Relaxed structures: InVO4

One point defect at a time was put into InVO4: V vacancy; V-on-In antisite. The perfect cell has 24 atoms. Its lattice was held, and the atoms relaxed.

A neutral V vacancy in InVO4 (P2/c), 24-atom cell, spin-polarized, relaxed in PBE (Quantum ESPRESSO):
23
Lattice="-4.5794 0 -5.0094 4.9716 0 -4.9492 4.7755 -5.7197 0.0301" pbc="T T T"
V 0.343 -1.039 -8.714
O 1.537 -2.152 -8.074
O 6.041 -5.185 -7.766
O -0.64 -0.598 -7.194
O 3.797 -3.593 -7.017
V 4.883 -4.693 -6.197
In 2.633 -1.898 -6.209
O 6.057 -3.521 -5.607
O 1.469 -3.593 -5.401
O 1.499 -0.295 -5.399
O -3.646 -0.598 -5.285
O 3.939 -5.127 -4.836
O 8.776 -5.185 -4.592
O -1.279 -2.234 -4.385
O 3.728 -2.152 -4.345
In 7.184 -4.075 -3.844
In 2.661 -4.075 -3.565
O 1.573 -2.234 -3.084
O 5.906 -5.127 -2.572
O -1.205 -0.295 -2.07
O 3.788 -3.521 -1.801
V 4.962 -4.693 -1.212
In 2.437 -1.719 -1.23

A neutral V-on-In antisite in InVO4 (P2/c), 24-atom cell, spin-polarized, relaxed in PBE (Quantum ESPRESSO):
24
Lattice="-4.5794 0 -5.0094 4.9716 0 -4.9492 4.7755 -5.7197 0.0301" pbc="T T T"
V 0.304 -1.062 -8.777
In 2.731 -3.979 -8.699
O 1.48 -2.096 -7.981
O 6.245 -4.907 -7.789
O -0.628 -0.507 -7.244
O 3.83 -3.548 -6.912
V 5.021 -4.665 -6.194
In 2.589 -1.763 -6.167
O 6.211 -3.548 -5.476
O 1.426 -3.693 -5.4
O -3.619 -0.659 -5.283
O 1.119 -0.507 -5.204
O 8.723 -5.201 -4.697
O 3.796 -4.907 -4.599
O -0.99 -2.096 -4.467
O 3.688 -2.201 -4.34
V 2.535 -3.975 -3.719
V 0.186 -1.062 -3.671
O 1.382 -2.201 -3.099
O 5.898 -5.201 -2.682
O -0.862 -0.659 -2.216
O 3.643 -3.693 -2.039
In 2.48 -1.763 -1.271
V 4.825 -4.742 -1.215
